Relaxed structures: InSb

In InSb, one Sb atom in 18 was replaced by C, N or Bi. All runs used one cell of 36 atoms, in which the atoms and the lattice relaxed.

InSb (started in P3m1), relaxed in PBE0+SOC:
{"group": "P6_3mc", "cell": {"a": 4.611, "c": 7.585}, "sites": [["In", "2b", "1/3", "2/3", 0.5002], ["Sb", "2b", "1/3", "2/3", 0.1261]]}

C substituting for Sb in InSb (P3m1), 1 in 18, relaxed in r2SCAN:
{"group": "R3m", "cell": {"a": 13.667, "c": 22.517}, "sites": [["C", "3a", 0, 0, 0.653], ["In", "3a", 0, 0, 0.1114], ["In", "3a", 0, 0, 0.4432], ["In", "3a", 0, 0, 0.7532], ["In", "9b", 0.0898, 0.1797, 0.62], ["In", "9b", 0.1088, 0.5544, 0.9459], ["In", "9b", 0.1106, 0.2213, 0.9413], ["In", "18c", 0.0012, 0.3316, 0.445], ["Sb", "3a", 0, 0, 0.319], ["Sb", "3a", 0, 0, 0.9867], ["Sb", "9b", 0.1071, 0.2143, 0.8149], ["Sb", "9b", 0.1089, 0.2178, 0.4927], ["Sb", "9b", 0.1106, 0.5553, 0.8206], ["Sb", "18c", 0.0033, 0.3285, 0.6525]]}

C substituting for Sb in InSb (P3m1), 1 in 18, relaxed in PBEsol:
{"group": "R3m", "cell": {"a": 13.591, "c": 22.419}, "sites": [["C", "3a", 0, 0, 0.9863], ["In", "3a", 0, 0, 0.086], ["In", "3a", 0, 0, 0.4446], ["In", "3a", 0, 0, 0.7766], ["In", "9b", 0.0896, 0.1792, 0.9537], ["In", "9b", 0.1084, 0.5542, 0.2794], ["In", "9b", 0.1108, 0.2216, 0.2743], ["In", "18c", 0.0013, 0.3317, 0.7781], ["Sb", "3a", 0, 0, 0.32], ["Sb", "3a", 0, 0, 0.6525], ["Sb", "9b", 0.1067, 0.2135, 0.148], ["Sb", "9b", 0.1089, 0.2179, 0.8265], ["Sb", "9b", 0.1104, 0.5552, 0.1542], ["Sb", "18c", 0.004, 0.3287, 0.9858]]}

C substituting for Sb in InSb (P3m1), 1 in 18, relaxed in HSE06:
{"group": "R3m", "cell": {"a": 13.646, "c": 22.514}, "sites": [["C", "3a", 0, 0, 0.6533], ["In", "3a", 0, 0, 0.1114], ["In", "3a", 0, 0, 0.443], ["In", "3a", 0, 0, 0.7531], ["In", "9b", 0.0898, 0.1796, 0.6202], ["In", "9b", 0.1088, 0.5544, 0.9456], ["In", "9b", 0.1106, 0.2213, 0.9413], ["In", "18c", 0.0014, 0.3315, 0.4449], ["Sb", "3a", 0, 0, 0.3189], ["Sb", "3a", 0, 0, 0.9867], ["Sb", "9b", 0.1071, 0.2143, 0.815], ["Sb", "9b", 0.1088, 0.2175, 0.4928], ["Sb", "9b", 0.1106, 0.5553, 0.8206], ["Sb", "18c", 0.0032, 0.3284, 0.6526]]}

N substituting for Sb in InSb (P3m1), 1 in 18, relaxed in r2SCAN:
{"group": "R3m", "cell": {"a": 13.679, "c": 22.525}, "sites": [["In", "3a", 0, 0, 0.1106], ["In", "3a", 0, 0, 0.4425], ["In", "3a", 0, 0, 0.7542], ["In", "9b", 0.0906, 0.1811, 0.621], ["In", "9b", 0.1097, 0.5549, 0.9452], ["In", "9b", 0.1102, 0.2203, 0.9403], ["In", "18c", 0.0005, 0.3297, 0.4455], ["N", "3a", 0, 0, 0.6537], ["Sb", "3a", 0, 0, 0.3188], ["Sb", "3a", 0, 0, 0.986], ["Sb", "9b", 0.1079, 0.2158, 0.8134], ["Sb", "9b", 0.108, 0.216, 0.4935], ["Sb", "9b", 0.1109, 0.2218, 0.1537], ["Sb", "18c", 0.0015, 0.3276, 0.653]]}

N substituting for Sb in InSb (P3m1), 1 in 18, relaxed in PBEsol:
{"group": "R3m", "cell": {"a": 13.602, "c": 22.37}, "sites": [["In", "3a", 0, 0, 0.0875], ["In", "3a", 0, 0, 0.444], ["In", "3a", 0, 0, 0.7759], ["In", "9b", 0.0905, 0.1811, 0.9546], ["In", "9b", 0.1094, 0.5547, 0.2789], ["In", "9b", 0.1101, 0.2202, 0.2733], ["In", "18c", 0.0003, 0.3293, 0.7788], ["N", "3a", 0, 0, 0.987], ["Sb", "3a", 0, 0, 0.3193], ["Sb", "3a", 0, 0, 0.6519], ["Sb", "9b", 0.1079, 0.2159, 0.1463], ["Sb", "9b", 0.108, 0.216, 0.8271], ["Sb", "9b", 0.1109, 0.2217, 0.4872], ["Sb", "18c", 0.0021, 0.328, 0.9862]]}

N substituting for Sb in InSb (P3m1), 1 in 18, relaxed in HSE06:
{"group": "R3m", "cell": {"a": 13.662, "c": 22.467}, "sites": [["In", "3a", 0, 0, 0.1112], ["In", "3a", 0, 0, 0.4424], ["In", "3a", 0, 0, 0.7542], ["In", "9b", 0.0907, 0.1814, 0.6209], ["In", "9b", 0.1097, 0.5549, 0.9451], ["In", "9b", 0.1099, 0.2198, 0.9404], ["In", "18c", 0.0005, 0.3298, 0.4457], ["N", "3a", 0, 0, 0.6536], ["Sb", "3a", 0, 0, 0.3184], ["Sb", "3a", 0, 0, 0.9863], ["Sb", "9b", 0.1079, 0.2157, 0.4933], ["Sb", "9b", 0.1079, 0.2159, 0.8132], ["Sb", "9b", 0.111, 0.222, 0.1535], ["Sb", "18c", 0.0013, 0.3275, 0.653]]}

N substituting for Sb in InSb (P3m1), 1 in 18, relaxed in PBE0+SOC:
{"group": "R3m", "cell": {"a": 13.642, "c": 22.444}, "sites": [["In", "3a", 0, 0, 0.1111], ["In", "3a", 0, 0, 0.4423], ["In", "3a", 0, 0, 0.7542], ["In", "9b", 0.0907, 0.1815, 0.6208], ["In", "9b", 0.1097, 0.5549, 0.9451], ["In", "9b", 0.1099, 0.2199, 0.9404], ["In", "18c", 0.0006, 0.3298, 0.4457], ["N", "3a", 0, 0, 0.6536], ["Sb", "3a", 0, 0, 0.3185], ["Sb", "3a", 0, 0, 0.9863], ["Sb", "9b", 0.1079, 0.2157, 0.4933], ["Sb", "9b", 0.1079, 0.2159, 0.8133], ["Sb", "9b", 0.111, 0.222, 0.1535], ["Sb", "18c", 0.0013, 0.3275, 0.6531]]}

Bi substituting for Sb in InSb (P3m1), 1 in 18, relaxed in r2SCAN:
{"group": "R3m", "cell": {"a": 13.9, "c": 22.914}, "sites": [["Bi", "3a", 0, 0, 0.6534], ["In", "3a", 0, 0, 0.111], ["In", "3a", 0, 0, 0.4445], ["In", "3a", 0, 0, 0.7803], ["In", "9b", 0.1073, 0.5536, 0.2767], ["In", "9b", 0.1107, 0.5554, 0.6116], ["In", "9b", 0.1111, 0.2221, 0.2776], ["In", "18c", 0.0004, 0.3333, 0.7776], ["Sb", "3a", 0, 0, 0.3199], ["Sb", "3a", 0, 0, 0.9865], ["Sb", "9b", 0.1103, 0.5552, 0.4873], ["Sb", "9b", 0.1105, 0.5553, 0.1526], ["Sb", "9b", 0.1111, 0.5555, 0.8199], ["Sb", "18c", 0.0005, 0.3335, 0.9866]]}

Bi substituting for Sb in InSb (P3m1), 1 in 18, relaxed in PBEsol:
{"group": "R3m", "cell": {"a": 13.821, "c": 22.76}, "sites": [["Bi", "3a", 0, 0, 0.9868], ["In", "3a", 0, 0, 0.1138], ["In", "3a", 0, 0, 0.4444], ["In", "3a", 0, 0, 0.7778], ["In", "9b", 0.1071, 0.5536, 0.61], ["In", "9b", 0.1107, 0.5553, 0.945], ["In", "9b", 0.111, 0.2221, 0.611], ["In", "18c", 0.0004, "1/3", 0.111], ["Sb", "3a", 0, 0, 0.3198], ["Sb", "3a", 0, 0, 0.6532], ["Sb", "9b", 0.1103, 0.5551, 0.8207], ["Sb", "9b", 0.1105, 0.5553, 0.4858], ["Sb", "9b", 0.1111, 0.5555, 0.1531], ["Sb", "18c", 0.0005, 0.3335, 0.3199]]}

Bi substituting for Sb in InSb (P3m1), 1 in 18, relaxed in HSE06:
{"group": "R3m", "cell": {"a": 13.873, "c": 22.799}, "sites": [["Bi", "3a", 0, 0, 0.6533], ["In", "3a", 0, 0, 0.1112], ["In", "3a", 0, 0, 0.4447], ["In", "3a", 0, 0, 0.7806], ["In", "9b", 0.1074, 0.5537, 0.2769], ["In", "9b", 0.1107, 0.5554, 0.6117], ["In", "9b", 0.1111, 0.2221, 0.2778], ["In", "18c", 0.0003, 0.3334, 0.7778], ["Sb", "3a", 0, 0, 0.3198], ["Sb", "3a", 0, 0, 0.9864], ["Sb", "9b", 0.1103, 0.5552, 0.4871], ["Sb", "9b", 0.1106, 0.5553, 0.1524], ["Sb", "9b", 0.1111, 0.5555, 0.8197], ["Sb", "18c", 0.0005, 0.3335, 0.9864]]}

Bi substituting for Sb in InSb (P3m1), 1 in 18, relaxed in PBE0+SOC:
{"group": "R3m", "cell": {"a": 13.863, "c": 22.828}, "sites": [["Bi", "3a", 0, 0, 0.9867], ["In", "3a", 0, 0, 0.1137], ["In", "3a", 0, 0, 0.4444], ["In", "3a", 0, 0, 0.7779], ["In", "9b", 0.1072, 0.5536, 0.6101], ["In", "9b", 0.1107, 0.5554, 0.9449], ["In", "9b", 0.111, 0.2221, 0.611], ["In", "18c", 0.0004, 0.3334, 0.111], ["Sb", "3a", 0, 0, 0.3198], ["Sb", "3a", 0, 0, 0.6532], ["Sb", "9b", 0.1103, 0.5552, 0.8205], ["Sb", "9b", 0.1106, 0.5553, 0.4858], ["Sb", "9b", 0.1111, 0.5556, 0.1531], ["Sb", "18c", 0.0005, 0.3336, 0.3199]]}
